Sc3ZrCu2 (P4/mmm)

This crystal was built from Sc3HfCu2 (P4/mmm) by replacing Hf by Zr.

The geometry is from r2SCAN (our DFT code, 500 eV cutoff) under symmetry constraints. Values from the hybrid HSE06 (our DFT code), PBEsol (our DFT code) and r2SCAN+D3(BJ)+SOC (our DFT code) follow a separate relaxation.

Computing times, on virtual CPUs of a shared Intel Xeon server
Method | k-points | One run
r2SCAN (our DFT code) | 11×11×3 | 91 s on 1 CPU
r2SCAN (GPAW) | 11×11×3 | not given
PBEsol (our DFT code) | 11×11×3 | 48 s on 1 CPU
r2SCAN+D3(BJ)+SOC (our DFT code) | 11×11×3 | 3.5 min on 1 CPU
HSE06 (our DFT code) | 9×9×3 | 99 s on 4 CPUs
One run is the wall time to compute the 6-atom cell from scratch, at fixed geometry with those k-points, plus any analysis of its bands, orbitals and charges, which differs between methods.

HSE06 tends to make a metal's bands too wide and its moments too large, so a GGA is often nearer to measurement. The density of states is a broadened average over interpolated bands, and can be 20% or more from the value at the Fermi level itself.

{"space_group": "P4/mmm (No. 123)", "abc_angstrom": [3.225, 3.225, 11.082], "angles": [90, 90, 90], "sites": [["Sc", "1a", 0, 0, 0], ["Sc", "2g", 0, 0, 0.294], ["Cu", "2h", 0.5, 0.5, 0.1464], ["Zr", "1d", 0.5, 0.5, 0.5]]}

Property | Method and value
Formation energy (eV/atom) | r2SCAN gives −0.188, HSE06 gives −0.169, PBEsol gives −0.182, r2SCAN+D3(BJ)+SOC gives −0.185
Volume per atom (Å³) | r2SCAN gives 19.21, HSE06 gives 19.62, PBEsol gives 18.54, r2SCAN+D3(BJ)+SOC gives 18.78
Bulk modulus (GPa) | HSE06 gives 81, PBEsol gives 88
Density of states at E_F (states/eV per atom) | r2SCAN gives 0.82, HSE06 gives 0.76, PBEsol gives 0.89, r2SCAN+D3(BJ)+SOC gives 0.80
Shear modulus (GPa) | HSE06 gives 40, PBEsol gives 44
Debye temperature from elasticity (K) | HSE06 gives 349, PBEsol gives 362
Highest phonon at Γ (cm⁻¹) | r2SCAN gives 216, PBEsol gives 219

It has no band gap in r2SCAN, and the states at the Fermi level are mainly Sc d and Zr d. It has none in HSE06 either.

At 0 K, r2SCAN finds no imaginary vibration at the zone centre.